Y2PdGa (Fm-3m)

The starting structure is a calculated one from the Alexandria database (agm002276017).

How was it computed?
Structure relaxed by r2SCAN in our DFT code. Also run on that structure: the hybrid HSE06 (our DFT code). Relaxed separately: PBEsol (GPAW) and the machine-learned potential MACE-MPA-0.

Computing times, on virtual CPUs of a shared AMD EPYC server
Method | k-points | One run
r2SCAN (our DFT code) | 10×10×10 | 21 s on 1 CPU
r2SCAN (VASP) | 10×10×10 | not given
PBEsol (GPAW) | 10×10×10 | not given
r2SCAN+D3(BJ)-ATM (our DFT code) | 10×10×10 | 15 s on 1 CPU
rMS-RPBEl (VASP) | 10×10×10 | not given
HSE06 (our DFT code) | 10×10×10 | 28 s on 8 CPUs
MACE-MPA-0 | n/a | under 1 s on 1 CPU
One run is the wall time to compute the 4-atom cell from scratch, at fixed geometry with those k-points, plus any analysis of its bands, orbitals and charges, which differs between methods.

The Fermi velocity is from interpolated bands, which at times puts it 10 to 20% too low. HSE06 tends to make a metal's bands too wide and its moments too large, so a GGA is often nearer to measurement. The density of states is a broadened average over interpolated bands, and can be 20% or more from the value at the Fermi level itself.

Where are the atoms?
data_Y2PdGa
_symmetry_space_group_name_H-M 'Fm-3m'
_symmetry_Int_Tables_number 225
_cell_length_a 7.088
_cell_length_b 7.088
_cell_length_c 7.088
_cell_angle_alpha 90
_cell_angle_beta 90
_cell_angle_gamma 90
loop_
_atom_site_label
_atom_site_fract_x
_atom_site_fract_y
_atom_site_fract_z
Ga1 0 0 0.5
Y1 0.25 0.25 0.25
Pd1 0 0 0

What does the calculation predict?
Formation energy (eV/atom): r2SCAN gives −0.778, PBEsol gives −0.728, MACE-MPA-0 gives −0.729
Volume per atom (Å³): r2SCAN gives 22.26, PBEsol gives 21.54, MACE-MPA-0 gives 22.61
Bulk modulus (GPa): PBEsol gives 86, MACE-MPA-0 gives 75
Density of states at E_F (states/eV per atom): r2SCAN gives 0.61, HSE06 gives 0.53, PBEsol gives 0.67
Shear modulus (GPa): PBEsol gives 26, MACE-MPA-0 gives 30
Debye temperature from elasticity (K): PBEsol gives 234, MACE-MPA-0 gives 253
Highest phonon at Γ (cm⁻¹): PBEsol gives 160, MACE-MPA-0 gives 130
Mean Fermi velocity (10⁵ m/s): r2SCAN gives 4.9, HSE06 gives 5.6, PBEsol gives 4.4

It has no band gap in r2SCAN. It has none in HSE06 either.

What is known of its stability?
At 0 K, PBEsol finds no imaginary vibration at the zone centre, though MACE-MPA-0 finds it unstable, with imaginary vibration in a supercell of 32 atoms (down to 28i cm⁻¹).